Relaxed structures: YSc2In2N5

In YSc2In2N5, every In atom was replaced by Al or Ga. Each began in the structure of YSc2In2N5, and the atoms and the lattice relaxed within its symmetry.

YSc2In2N5 (R3m), relaxed in LAK (VASP):
{"group": "R3m", "cell": {"a": 3.332, "c": 40.126}, "sites": [["In", "3a", 0, 0, 0.5981], ["In", "3a", 0, 0, 0.8007], ["N", "3a", 0, 0, 0.0996], ["N", "3a", 0, 0, 0.2984], ["N", "3a", 0, 0, 0.5014], ["N", "3a", 0, 0, 0.7029], ["N", "3a", 0, 0, 0.897], ["Sc", "3a", 0, 0, 0.1995], ["Sc", "3a", 0, 0, 0.4022], ["Y", "3a", 0, 0, 0.0003]]}

YSc2Al2N5 (R3m), relaxed in r2SCAN (VASP):
{"group": "R3m", "cell": {"a": 3.132, "c": 38.085}, "sites": [["Al", "3a", 0, 0, 0.5966], ["Al", "3a", 0, 0, 0.8019], ["N", "3a", 0, 0, 0.1057], ["N", "3a", 0, 0, 0.2924], ["N", "3a", 0, 0, 0.498], ["N", "3a", 0, 0, 0.7035], ["N", "3a", 0, 0, 0.9003], ["Sc", "3a", 0, 0, 0.1992], ["Sc", "3a", 0, 0, 0.4047], ["Y", "3a", 0, 0, 0.9979]]}

YSc2Al2N5 (R3m), relaxed in LAK (VASP):
{"group": "R3m", "cell": {"a": 3.148, "c": 38.29}, "sites": [["Al", "3a", 0, 0, 0.5965], ["Al", "3a", 0, 0, 0.8019], ["N", "3a", 0, 0, 0.1059], ["N", "3a", 0, 0, 0.2921], ["N", "3a", 0, 0, 0.4979], ["N", "3a", 0, 0, 0.7036], ["N", "3a", 0, 0, 0.9003], ["Sc", "3a", 0, 0, 0.1992], ["Sc", "3a", 0, 0, 0.4048], ["Y", "3a", 0, 0, 0.9978]]}

YSc2Ga2N5 (R3m), relaxed in r2SCAN (VASP):
{"group": "R3m", "cell": {"a": 3.196, "c": 38.15}, "sites": [["Ga", "3a", 0, 0, 0.1982], ["Ga", "3a", 0, 0, 0.403], ["N", "3a", 0, 0, 0.1009], ["N", "3a", 0, 0, 0.2968], ["N", "3a", 0, 0, 0.501], ["N", "3a", 0, 0, 0.7061], ["N", "3a", 0, 0, 0.896], ["Sc", "3a", 0, 0, 0.5956], ["Sc", "3a", 0, 0, 0.8006], ["Y", "3a", 0, 0, 0.0017]]}

YSc2Ga2N5 (R3m), relaxed in LAK (VASP):
{"group": "R3m", "cell": {"a": 3.216, "c": 38.475}, "sites": [["Ga", "3a", 0, 0, 0.1982], ["Ga", "3a", 0, 0, 0.403], ["N", "3a", 0, 0, 0.1009], ["N", "3a", 0, 0, 0.2968], ["N", "3a", 0, 0, 0.501], ["N", "3a", 0, 0, 0.7062], ["N", "3a", 0, 0, 0.896], ["Sc", "3a", 0, 0, 0.5956], ["Sc", "3a", 0, 0, 0.8006], ["Y", "3a", 0, 0, 0.0017]]}

YSc2Ga2N5 (R3m), held on the lattice of YSc2In2N5, relaxed in r2SCAN (VASP):
{"group": "R3m", "cell": {"a": 3.31, "c": 39.745}, "sites": [["Ga", "3a", 0, 0, 0.5976], ["Ga", "3a", 0, 0, 0.8019], ["N", "3a", 0, 0, 0.1031], ["N", "3a", 0, 0, 0.2943], ["N", "3a", 0, 0, 0.4989], ["N", "3a", 0, 0, 0.7025], ["N", "3a", 0, 0, 0.8987], ["Sc", "3a", 0, 0, 0.1998], ["Sc", "3a", 0, 0, 0.4043], ["Y", "3a", 0, 0, 0.9988]]}

YSc2Ga2N5 (R3m), held on the lattice of YSc2In2N5, relaxed in LAK (VASP):
{"group": "R3m", "cell": {"a": 3.332, "c": 40.126}, "sites": [["Ga", "3a", 0, 0, 0.1979], ["Ga", "3a", 0, 0, 0.4021], ["N", "3a", 0, 0, 0.1016], ["N", "3a", 0, 0, 0.2975], ["N", "3a", 0, 0, 0.5013], ["N", "3a", 0, 0, 0.7059], ["N", "3a", 0, 0, 0.8973], ["Sc", "3a", 0, 0, 0.5956], ["Sc", "3a", 0, 0, 0.8], ["Y", "3a", 0, 0, 0.0009]]}
